Relaxed structures: Cd6Zn2SSe7

One point defect at a time was put into Cd6Zn2SSe7: Se vacancy (site 4 of 7); Cd vacancy (site 4 of 6); S interstitial. The perfect cell has 48 atoms. Its lattice was held, and the atoms relaxed.

Cd6Zn2SSe7 (P3m1), relaxed in r2SCAN:
{"group": "P3m1", "cell": {"a": 4.222, "c": 27.833}, "sites": [["Cd", "1b", "1/3", "2/3", 0.2514], ["Cd", "1b", "1/3", "2/3", 0.9908], ["Cd", "1c", "2/3", "1/3", 0.1211], ["Cd", "1c", "2/3", "1/3", 0.3817], ["Cd", "1c", "2/3", "1/3", 0.626], ["Cd", "1c", "2/3", "1/3", 0.8706], ["S", "1b", "1/3", "2/3", 0.8996], ["Se", "1b", "1/3", "2/3", 0.1564], ["Se", "1b", "1/3", "2/3", 0.4167], ["Se", "1b", "1/3", "2/3", 0.6612], ["Se", "1c", "2/3", "1/3", 0.0261], ["Se", "1c", "2/3", "1/3", 0.2867], ["Se", "1c", "2/3", "1/3", 0.5306], ["Se", "1c", "2/3", "1/3", 0.775], ["Zn", "1b", "1/3", "2/3", 0.505], ["Zn", "1b", "1/3", "2/3", 0.7494]]}

A neutral Se vacancy (site 4 of 7) in Cd6Zn2SSe7 (P3m1), 48-atom cell, relaxed in r2SCAN:
{"group": "P31m", "cell": {"a": 7.312, "c": 27.833}, "sites": [["Cd", "1a", 0, 0, 0.1212], ["Cd", "1a", 0, 0, 0.3547], ["Cd", "1a", 0, 0, 0.6241], ["Cd", "1a", 0, 0, 0.8725], ["Cd", "2b", "1/3", "2/3", 0.1319], ["Cd", "2b", "1/3", "2/3", 0.3806], ["Cd", "2b", "1/3", "2/3", 0.6205], ["Cd", "2b", "1/3", "2/3", 0.8715], ["Cd", "3c", 0, 0.2793, 0.2617], ["Cd", "3c", 0, 0.3409, 0.995], ["S", "3c", 0, 0.3349, 0.9028], ["Se", "1a", 0, 0, 0.0271], ["Se", "1a", 0, 0, 0.5278], ["Se", "1a", 0, 0, 0.7752], ["Se", "2b", "1/3", "2/3", 0.0343], ["Se", "2b", "1/3", "2/3", 0.2848], ["Se", "2b", "1/3", "2/3", 0.5238], ["Se", "2b", "1/3", "2/3", 0.7749], ["Se", "3c", 0, 0.3131, 0.4085], ["Se", "3c", 0, 0.3212, 0.165], ["Se", "3c", 0, 0.3359, 0.6586], ["Zn", "3c", 0, 0.326, 0.4977], ["Zn", "3c", 0, 0.3337, 0.7478]]}

A neutral Se vacancy (site 4 of 7) in Cd6Zn2SSe7 (P3m1), 48-atom cell, relaxed in PBEsol:
{"group": "P31m", "cell": {"a": 7.254, "c": 27.604}, "sites": [["Cd", "1a", 0, 0, 0.1211], ["Cd", "1a", 0, 0, 0.3534], ["Cd", "1a", 0, 0, 0.624], ["Cd", "1a", 0, 0, 0.873], ["Cd", "2b", "1/3", "2/3", 0.1326], ["Cd", "2b", "1/3", "2/3", 0.3799], ["Cd", "2b", "1/3", "2/3", 0.6201], ["Cd", "2b", "1/3", "2/3", 0.8719], ["Cd", "3c", 0, 0.2761, 0.2622], ["Cd", "3c", 0, 0.3415, 0.9953], ["S", "3c", 0, 0.335, 0.903], ["Se", "1a", 0, 0, 0.027], ["Se", "1a", 0, 0, 0.5277], ["Se", "1a", 0, 0, 0.7756], ["Se", "2b", "1/3", "2/3", 0.0349], ["Se", "2b", "1/3", "2/3", 0.2843], ["Se", "2b", "1/3", "2/3", 0.5233], ["Se", "2b", "1/3", "2/3", 0.7752], ["Se", "3c", 0, 0.312, 0.4077], ["Se", "3c", 0, 0.3202, 0.1654], ["Se", "3c", 0, 0.3362, 0.6584], ["Zn", "3c", 0, 0.3258, 0.4973], ["Zn", "3c", 0, 0.3336, 0.748]]}

A neutral Cd vacancy (site 4 of 6) in Cd6Zn2SSe7 (P3m1), 48-atom cell, spin-polarized, relaxed in r2SCAN:
{"group": "P31m", "cell": {"a": 7.312, "c": 27.833}, "sites": [["Cd", "1a", 0, 0, 0.992], ["Cd", "2b", "1/3", "2/3", 0.2553], ["Cd", "2b", "1/3", "2/3", 0.9928], ["Cd", "3c", 0, 0.6662, 0.8714], ["Cd", "3c", 0, 0.6663, 0.6247], ["Cd", "3c", 0, 0.6688, 0.3764], ["Cd", "3c", 0, 0.6819, 0.1247], ["S", "1a", 0, 0, 0.9006], ["S", "2b", "1/3", "2/3", 0.9011], ["Se", "1a", 0, 0, 0.1663], ["Se", "1a", 0, 0, 0.4156], ["Se", "1a", 0, 0, 0.6606], ["Se", "2b", "1/3", "2/3", 0.1579], ["Se", "2b", "1/3", "2/3", 0.4138], ["Se", "2b", "1/3", "2/3", 0.6607], ["Se", "3c", 0, 0.666, 0.5291], ["Se", "3c", 0, 0.6666, 0.7753], ["Se", "3c", 0, 0.6675, 0.0285], ["Se", "3c", 0, 0.6948, 0.283], ["Zn", "1a", 0, 0, 0.5034], ["Zn", "1a", 0, 0, 0.7492], ["Zn", "2b", "1/3", "2/3", 0.5022], ["Zn", "2b", "1/3", "2/3", 0.7492]]}

A neutral Cd vacancy (site 4 of 6) in Cd6Zn2SSe7 (P3m1), 48-atom cell, spin-polarized, relaxed in PBEsol:
{"group": "P31m", "cell": {"a": 7.254, "c": 27.604}, "sites": [["Cd", "1a", 0, 0, 0.9922], ["Cd", "2b", "1/3", "2/3", 0.2559], ["Cd", "2b", "1/3", "2/3", 0.9933], ["Cd", "3c", 0, 0.666, 0.8718], ["Cd", "3c", 0, 0.6662, 0.6244], ["Cd", "3c", 0, 0.6694, 0.3753], ["Cd", "3c", 0, 0.6832, 0.1254], ["S", "1a", 0, 0, 0.9008], ["S", "2b", "1/3", "2/3", 0.9016], ["Se", "1a", 0, 0, 0.1683], ["Se", "1a", 0, 0, 0.415], ["Se", "1a", 0, 0, 0.6604], ["Se", "2b", "1/3", "2/3", 0.1583], ["Se", "2b", "1/3", "2/3", 0.4128], ["Se", "2b", "1/3", "2/3", 0.6606], ["Se", "3c", 0, 0.6658, 0.5287], ["Se", "3c", 0, 0.6666, 0.7757], ["Se", "3c", 0, 0.6679, 0.0292], ["Se", "3c", 0, 0.7005, 0.2819], ["Zn", "1a", 0, 0, 0.5031], ["Zn", "1a", 0, 0, 0.7494], ["Zn", "2b", "1/3", "2/3", 0.5016], ["Zn", "2b", "1/3", "2/3", 0.7495]]}

A neutral S interstitial in Cd6Zn2SSe7 (P3m1), 48-atom cell, relaxed in r2SCAN:
49
Lattice="-6.3328 3.6562 0 6.3328 3.6562 0 0 0 -27.8333" pbc="T T T"
Cd -4.072 2.533 -27.698
Cd 0.09 2.452 -27.618
Cd 4.289 2.495 -27.553
S -3.999 2.591 -25.174
S 0.114 2.472 -25.094
S 4.317 2.508 -25.02
Cd 0.194 4.994 -24.575
Cd -1.992 1.312 -24.223
Cd 2.209 1.289 -24.153
Se 0.903 4.604 -22.034
S -1.274 4.251 -21.629
Se 4.071 4.627 -21.576
Se 1.773 1.176 -21.513
Zn -4.16 2.545 -20.753
Zn -0.373 2.222 -20.69
Zn 3.806 2.351 -20.739
Se -0.116 2.417 -18.294
Se 4.077 2.454 -18.314
Se 2.009 6.091 -18.338
Cd -0.134 4.881 -17.406
Cd 2.005 1.2 -17.328
Cd 4.098 4.877 -17.315
Se 2.031 1.229 -14.692
Se -0.077 4.89 -14.741
Se 4.141 4.888 -14.684
Zn 4.153 2.444 -14.004
Zn -0.076 2.462 -14.008
Zn 2.024 6.105 -14.001
Se -0.054 2.46 -11.561
Se 4.167 2.456 -11.557
Se 2.055 6.115 -11.557
Cd 2.055 1.239 -10.591
Cd -0.053 4.895 -10.599
Cd 4.168 4.897 -10.597
Se 2.109 1.249 -7.956
Se -2.113 1.259 -7.962
Se 0.008 4.91 -7.97
Cd -4.223 2.469 -6.976
Cd 0 2.479 -6.992
Cd 4.23 2.471 -7.011
Se 0.048 2.509 -4.36
Se -2.037 6.132 -4.378
Se -4.186 2.475 -4.342
Cd -2.053 1.255 -3.421
Cd 2.168 1.28 -3.435
Cd 0.044 4.925 -3.321
Se -2 1.239 -0.789
Se 2.216 1.31 -0.803
Se 0.091 4.934 -0.686

A neutral S interstitial in Cd6Zn2SSe7 (P3m1), 48-atom cell, relaxed in PBEsol:
49
Lattice="-6.2825 3.6272 0 6.2825 3.6272 0 0 0 -27.604" pbc="T T T"
Cd -4.037 2.518 -27.466
Cd 0.095 2.441 -27.387
Cd 4.27 2.476 -27.311
S -3.966 2.565 -24.962
S 0.124 2.45 -24.883
S -1.979 6.107 -24.8
Cd 0.212 4.941 -24.344
Cd -1.969 1.3 -24.04
Cd 2.207 1.274 -23.964
Se 0.906 4.503 -21.82
S -1.324 4.209 -21.516
Se 1.734 1.162 -21.352
Se 3.999 4.586 -21.42
Zn 3.761 2.321 -20.574
Zn -4.14 2.53 -20.591
Zn -0.4 2.231 -20.541
Se -0.115 2.405 -18.158
Se 4.047 2.441 -18.168
Se 1.995 6.048 -18.184
Cd -0.131 4.845 -17.264
Cd 1.989 1.197 -17.191
Cd 4.07 4.846 -17.176
Se 2.014 1.22 -14.576
Se -0.076 4.85 -14.623
Se 4.11 4.848 -14.565
Zn -0.075 2.441 -13.897
Zn 4.12 2.423 -13.895
Zn 2.009 6.055 -13.894
Se -0.049 2.44 -11.461
Se 4.138 2.436 -11.458
Se 2.042 6.066 -11.46
Cd 2.043 1.228 -10.498
Cd -0.049 4.856 -10.505
Cd 4.138 4.858 -10.505
Se 2.092 1.24 -7.885
Se -2.095 1.251 -7.892
Se 0.009 4.872 -7.897
Cd -4.188 2.452 -6.911
Cd 0.001 2.46 -6.928
Cd 4.196 2.454 -6.95
Se -4.148 2.462 -4.299
Se 0.049 2.492 -4.317
Se 4.262 2.462 -4.339
Cd -2.034 1.25 -3.382
Cd 2.154 1.276 -3.397
Cd 0.045 4.892 -3.294
Se -1.979 1.23 -0.771
Se 2.208 1.308 -0.786
Se 0.097 4.899 -0.682
